Relaxed structures: CdZn3Te4

In CdZn3Te4, every Cd atom was replaced by Mg, Hg or Pb. Each began in the structure of CdZn3Te4, and the atoms and the lattice relaxed within its symmetry.

CdZn3Te4 (P3m1), relaxed in optB88-vdW (CP2K):
{"group": "P3m1", "cell": {"a": 4.454, "c": 14.747}, "sites": [["Cd", "1a", 0, 0, 0.2538], ["Te", "1a", 0, 0, 0.448], ["Te", "1a", 0, 0, 0.9334], ["Te", "1c", "2/3", "1/3", 0.1746], ["Te", "1c", "2/3", "1/3", 0.6905], ["Zn", "1a", 0, 0, 0.7507], ["Zn", "1c", "2/3", "1/3", 0.5071], ["Zn", "1c", "2/3", "1/3", 0.9918]]}

MgZn3Te4 (P3m1), relaxed in PBE (VASP):
{"group": "P3m1", "cell": {"a": 4.413, "c": 14.58}, "sites": [["Mg", "1a", 0, 0, 0.2512], ["Te", "1a", 0, 0, 0.4449], ["Te", "1a", 0, 0, 0.9345], ["Te", "1c", "2/3", "1/3", 0.1785], ["Te", "1c", "2/3", "1/3", 0.69], ["Zn", "1a", 0, 0, 0.7503], ["Zn", "1c", "2/3", "1/3", 0.506], ["Zn", "1c", "2/3", "1/3", 0.9947]]}

MgZn3Te4 (P3m1), relaxed in optB88-vdW (CP2K):
{"group": "P3m1", "cell": {"a": 4.435, "c": 14.644}, "sites": [["Mg", "1a", 0, 0, 0.2532], ["Te", "1a", 0, 0, 0.4452], ["Te", "1a", 0, 0, 0.9341], ["Te", "1c", "2/3", "1/3", 0.1797], ["Te", "1c", "2/3", "1/3", 0.689], ["Zn", "1a", 0, 0, 0.7493], ["Zn", "1c", "2/3", "1/3", 0.5048], ["Zn", "1c", "2/3", "1/3", 0.9946]]}

HgZn3Te4 (P3m1), relaxed in optB88-vdW (CP2K):
{"group": "P3m1", "cell": {"a": 4.461, "c": 14.782}, "sites": [["Hg", "1a", 0, 0, 0.2553], ["Te", "1a", 0, 0, 0.449], ["Te", "1a", 0, 0, 0.9327], ["Te", "1c", "2/3", "1/3", 0.1732], ["Te", "1c", "2/3", "1/3", 0.6905], ["Zn", "1a", 0, 0, 0.7505], ["Zn", "1c", "2/3", "1/3", 0.5075], ["Zn", "1c", "2/3", "1/3", 0.9912]]}

PbZn3Te4 (P3m1), unstable to distortion according to a learned potential, relaxed in optB88-vdW (CP2K):
{"group": "P3m1", "cell": {"a": 4.426, "c": 15.974}, "sites": [["Pb", "1a", 0, 0, 0.2549], ["Te", "1a", 0, 0, 0.4708], ["Te", "1a", 0, 0, 0.9245], ["Te", "1c", "2/3", "1/3", 0.1481], ["Te", "1c", "2/3", "1/3", 0.6985], ["Zn", "1a", 0, 0, 0.752], ["Zn", "1c", "2/3", "1/3", 0.5254], ["Zn", "1c", "2/3", "1/3", 0.9756]]}

MgZn3Te4 (P3m1), held on the lattice of CdZn3Te4, relaxed in PBE (VASP):
{"group": "P3m1", "cell": {"a": 4.432, "c": 14.651}, "sites": [["Mg", "1a", 0, 0, 0.251], ["Te", "1a", 0, 0, 0.4449], ["Te", "1a", 0, 0, 0.9345], ["Te", "1c", "2/3", "1/3", 0.1785], ["Te", "1c", "2/3", "1/3", 0.69], ["Zn", "1a", 0, 0, 0.7504], ["Zn", "1c", "2/3", "1/3", 0.506], ["Zn", "1c", "2/3", "1/3", 0.9947]]}
